Relaxed structures: Mo2Al

One point defect at a time was put into Mo2Al: Al vacancy; Mo vacancy; Al-on-Mo antisite. The perfect cell has 27 atoms. Its lattice was held, and the atoms relaxed.

Mo2Al (P-3m1), relaxed in r2SCAN+SOC:
{"group": "P-3m1", "cell": {"a": 4.421, "c": 2.715}, "sites": [["Al", "1a", 0, 0, 0], ["Mo", "2d", "1/3", "2/3", 0.3776]]}

A neutral Al vacancy in Mo2Al (P-3m1), 27-atom cell, relaxed in r2SCAN:
{"group": "R-3m", "cell": {"a": 13.262, "c": 8.148}, "sites": [["Al", "6c", 0, 0, 0.3181], ["Al", "18f", 0, 0.3323, 0], ["Mo", "18h", 0.1087, 0.5543, 0.8743], ["Mo", "18h", 0.1097, 0.2193, 0.8771], ["Mo", "18h", 0.1103, 0.2207, 0.5431]]}

A neutral Al vacancy in Mo2Al (P-3m1), 27-atom cell, relaxed in PBEsol:
{"group": "R-3m", "cell": {"a": 13.204, "c": 8.082}, "sites": [["Al", "6c", 0, 0, 0.3148], ["Al", "18f", 0, 0.3322, 0], ["Mo", "18h", 0.1086, 0.5543, 0.8748], ["Mo", "18h", 0.1096, 0.2192, 0.8777], ["Mo", "18h", 0.1102, 0.2204, 0.5434]]}

A neutral Al vacancy in Mo2Al (P-3m1), 27-atom cell, relaxed in r2SCAN+SOC:
{"group": "R-3m", "cell": {"a": 13.263, "c": 8.146}, "sites": [["Al", "6c", 0, 0, 0.318], ["Al", "18f", 0, 0.3322, 0], ["Mo", "18h", 0.1087, 0.5543, 0.8746], ["Mo", "18h", 0.1096, 0.2193, 0.8773], ["Mo", "18h", 0.1103, 0.2206, 0.5433]]}

A neutral Mo vacancy in Mo2Al (P-3m1), 27-atom cell, relaxed in r2SCAN:
{"group": "R3m", "cell": {"a": 13.262, "c": 8.148}, "sites": [["Al", "9b", 0.2151, 0.1075, 0.1099], ["Al", "9b", 0.2209, 0.1105, 0.4417], ["Al", "9b", 0.2218, 0.4435, 0.4403], ["Mo", "3a", 0, 0, 0.3092], ["Mo", "3a", 0, 0, 0.6409], ["Mo", "9b", 0.1076, 0.5538, 0.9065], ["Mo", "9b", 0.1097, 0.2195, 0.9061], ["Mo", "9b", 0.1106, 0.2212, 0.5742], ["Mo", "18c", 0.0002, 0.3313, 0.9881]]}

A neutral Mo vacancy in Mo2Al (P-3m1), 27-atom cell, relaxed in PBEsol:
{"group": "R3m", "cell": {"a": 13.204, "c": 8.082}, "sites": [["Al", "9b", 0.1063, 0.2127, 0.8915], ["Al", "9b", 0.1103, 0.5552, 0.8932], ["Al", "9b", 0.1104, 0.2207, 0.5589], ["Mo", "3a", 0, 0, 0.359], ["Mo", "3a", 0, 0, 0.6894], ["Mo", "9b", 0.2202, 0.1101, 0.0948], ["Mo", "9b", 0.2203, 0.4405, 0.4265], ["Mo", "9b", 0.2215, 0.1107, 0.4257], ["Mo", "18c", 0.0023, 0.3355, 0.6776]]}

A neutral Mo vacancy in Mo2Al (P-3m1), 27-atom cell, relaxed in r2SCAN+SOC:
{"group": "R3m", "cell": {"a": 13.263, "c": 8.146}, "sites": [["Al", "9b", 0.1075, 0.2151, 0.8901], ["Al", "9b", 0.1101, 0.5551, 0.8931], ["Al", "9b", 0.1105, 0.221, 0.5583], ["Mo", "3a", 0, 0, 0.3589], ["Mo", "3a", 0, 0, 0.6908], ["Mo", "9b", 0.2192, 0.1096, 0.094], ["Mo", "9b", 0.2205, 0.4409, 0.4268], ["Mo", "9b", 0.2212, 0.1106, 0.426], ["Mo", "18c", 0.0023, 0.3354, 0.6785]]}

A neutral Al-on-Mo antisite in Mo2Al (P-3m1), 27-atom cell, relaxed in r2SCAN:
{"group": "R3m", "cell": {"a": 13.262, "c": 8.148}, "sites": [["Al", "3a", 0, 0, 0.0013], ["Al", "9b", 0.221, 0.442, 0.1105], ["Al", "9b", 0.2211, 0.4422, 0.4411], ["Al", "9b", 0.222, 0.444, 0.7781], ["Mo", "3a", 0, 0, 0.3346], ["Mo", "3a", 0, 0, 0.6569], ["Mo", "9b", 0.1081, 0.554, 0.5664], ["Mo", "9b", 0.1095, 0.219, 0.2342], ["Mo", "9b", 0.1103, 0.2206, 0.5713], ["Mo", "18c", 0.0004, 0.3329, 0.9837]]}

A neutral Al-on-Mo antisite in Mo2Al (P-3m1), 27-atom cell, relaxed in PBEsol:
{"group": "R3m", "cell": {"a": 13.204, "c": 8.082}, "sites": [["Al", "3a", 0, 0, 0.9982], ["Al", "9b", 0.1085, 0.5542, 0.2229], ["Al", "9b", 0.1087, 0.5544, 0.8922], ["Al", "9b", 0.1103, 0.5552, 0.5552], ["Mo", "3a", 0, 0, 0.3422], ["Mo", "3a", 0, 0, 0.6647], ["Mo", "9b", 0.219, 0.1095, 0.7657], ["Mo", "9b", 0.2206, 0.1103, 0.4296], ["Mo", "9b", 0.2209, 0.4417, 0.7675], ["Mo", "18c", 0.0009, 0.3339, 0.6825]]}

A neutral Al-on-Mo antisite in Mo2Al (P-3m1), 27-atom cell, relaxed in r2SCAN+SOC:
{"group": "R3m", "cell": {"a": 13.263, "c": 8.146}, "sites": [["Al", "3a", 0, 0, 0.9987], ["Al", "9b", 0.1086, 0.5543, 0.2228], ["Al", "9b", 0.109, 0.5545, 0.8922], ["Al", "9b", 0.1106, 0.5553, 0.5552], ["Mo", "3a", 0, 0, 0.3428], ["Mo", "3a", 0, 0, 0.6654], ["Mo", "9b", 0.219, 0.1095, 0.7658], ["Mo", "9b", 0.2206, 0.1103, 0.429], ["Mo", "9b", 0.2207, 0.4414, 0.767], ["Mo", "18c", 0.0009, 0.3338, 0.6828]]}
